Relaxed structures: Cd5S3Te2

In Cd5S3Te2, one Te atom in 6 was replaced by Br or Sb. All runs used one cell of 30 atoms, in which the atoms and the lattice relaxed.

Cd5S3Te2 (Cm), relaxed in r2SCAN:
{"group": "Cm", "cell": {"a": 7.48, "b": 21.853, "c": 4.346, "beta": 125.52}, "sites": [["Cd", "2a", 0.4761, 0.5, 0.9761], ["Cd", "4b", 0.0359, 0.1892, 0.0359], ["Cd", "4b", 0.4792, 0.0906, 0.9791], ["S", "2a", 0.2474, 0.5, 0.2474], ["S", "4b", 0.2508, 0.0897, 0.2508], ["Te", "4b", 0.2474, 0.3044, 0.2474]]}

Cd5S3Te2 (Cm), relaxed in PBEsol:
{"group": "Cm", "cell": {"a": 7.412, "b": 21.631, "c": 4.3, "beta": 125.45}, "sites": [["Cd", "2a", 0.0238, 0, 0.0239], ["Cd", "4b", 0.0204, 0.4092, 0.0205], ["Cd", "4b", 0.4644, 0.3111, 0.9644], ["S", "2a", 0.2526, 0, 0.7526], ["S", "4b", 0.2489, 0.4104, 0.7489], ["Te", "4b", 0.253, 0.196, 0.753]]}

Br substituting for Te in Cd5S3Te2 (Cm), 1 in 6, relaxed in r2SCAN:
30
Lattice="-4.338 0.0006 6.1221 8.687 0.0011 6.1298 -2.1685 10.9639 3.0624" pbc="T T T"
Cd -0.005 0.001 0.123
S 2.163 0.006 1.531
Cd -2.182 1.991 3.164
Cd 2.165 1.954 3.197
S -0.011 1.962 4.567
S 4.349 1.978 4.579
Te 0.048 6.682 4.617
Cd -0.014 4.138 5.839
Cd 4.342 4.05 6.006
Cd -0.002 9.01 6.232
Cd -0.006 0.016 6.264
Cd -4.323 9.023 6.271
S 6.519 0.005 7.669
Te -2.125 4.276 7.685
Te 2.122 4.3 7.671
Te 6.529 4.337 7.679
S -2.138 8.99 7.67
S 2.155 8.962 7.659
Cd -2.216 6.796 8.884
Cd 2.243 6.797 8.939
Cd 6.505 6.835 9.027
Cd 2.195 1.966 9.307
Cd 2.194 10.962 9.32
S 4.351 1.983 10.714
Br -0.002 6.683 10.747
S 0.009 10.945 10.716
Te 4.314 6.681 10.789
Cd 4.375 4.137 12.045
Cd 0.001 9.086 12.442
S 2.172 8.97 13.776

Br substituting for Te in Cd5S3Te2 (Cm), 1 in 6, relaxed in PBEsol:
30
Lattice="-4.2905 0.0012 6.0706 8.5925 0.002 6.0786 -2.1446 10.8474 3.0379" pbc="T T T"
S 2.14 0.005 1.517
Cd -2.16 1.973 3.132
Cd 2.144 1.937 3.168
Cd -2.151 10.845 3.16
S -0.011 1.935 4.523
S 4.302 1.964 4.541
Te 0.045 6.605 4.582
Cd -0.014 4.085 5.789
Cd 4.293 4.02 5.957
Cd -0.005 0.015 6.212
Cd 4.315 0.004 6.203
Cd -4.274 8.919 6.216
Cd -0.002 8.91 6.179
S 6.449 0.003 7.605
Te -2.1 4.234 7.62
Te 2.093 4.261 7.609
Te 6.463 4.297 7.619
S -2.114 8.897 7.605
S 2.13 8.873 7.596
Cd -2.184 6.727 8.82
Cd 2.211 6.731 8.874
Cd 6.435 6.767 8.953
Cd 2.171 1.952 9.227
S 4.304 1.959 10.623
S 0.01 10.833 10.626
Br -0.003 6.608 10.663
Te 4.27 6.604 10.701
Cd 4.329 4.088 11.946
Cd 0.001 8.983 12.331
S 2.151 8.877 13.659

Sb substituting for Te in Cd5S3Te2 (Cm), 1 in 6, spin-polarized, relaxed in r2SCAN:
30
Lattice="-4.2538 -0.003 6.1916 8.5054 -0.0047 6.1902 -2.1283 10.9429 3.0895" pbc="T T T"
Cd -0.014 0.012 0.159
Cd -2.136 1.975 3.242
Cd 2.151 1.997 3.193
S 0.021 1.964 4.637
Te 0.105 6.66 4.641
S 4.241 1.936 4.675
Cd 0.044 4.132 5.948
Cd 4.26 4.149 5.913
Cd 0.031 -0.002 6.31
Cd -4.291 8.955 6.318
Cd 0.025 8.988 6.268
S -2.109 0.018 7.744
Te -2.12 4.289 7.721
S -2.119 8.995 7.692
S 2.12 9.009 7.737
S 6.364 -0.005 7.794
Te 2.148 4.244 7.781
Te 6.355 4.274 7.813
Cd -1.989 6.817 8.967
Cd 1.986 6.803 8.954
Cd 6.373 6.793 9.098
Cd 2.105 1.958 9.43
Cd 2.101 10.93 9.446
Te 4.144 6.66 10.842
S 4.237 1.967 10.87
Sb 0.007 6.619 10.916
S -0.011 10.934 10.887
Cd 4.202 4.152 12.158
Cd 0.008 8.887 12.481
S 2.12 8.969 13.988

Sb substituting for Te in Cd5S3Te2 (Cm), 1 in 6, spin-polarized, relaxed in PBEsol:
30
Lattice="-4.2064 -0.0024 6.1384 8.4081 -0.0048 6.1353 -2.1052 10.8355 3.0635" pbc="T T T"
Cd -0.014 0.011 0.156
Cd -2.113 1.959 3.211
Cd 2.121 1.98 3.162
S 0.018 1.947 4.599
S 4.194 1.907 4.625
Te 0.099 6.585 4.605
Cd 4.213 4.092 5.848
Cd 0.042 4.088 5.907
Cd 0.02 8.891 6.212
Cd 0.027 0 6.255
Cd -4.244 8.861 6.261
S -2.099 8.91 7.626
S -2.088 0.017 7.68
S 6.291 -0.006 7.726
Te 2.136 4.216 7.713
Te 6.275 4.239 7.743
Te -2.099 4.258 7.666
S 2.098 8.924 7.664
Cd 1.957 6.747 8.879
Cd -1.963 6.763 8.903
Cd 6.297 6.73 9.021
Cd 2.083 1.947 9.339
Cd 2.076 10.819 9.363
S 4.187 1.947 10.775
Sb 0.011 6.548 10.827
Te 4.093 6.586 10.751
S -0.013 10.829 10.791
Cd 4.155 4.106 12.056
Cd 0.007 8.804 12.369
S 2.093 8.882 13.865
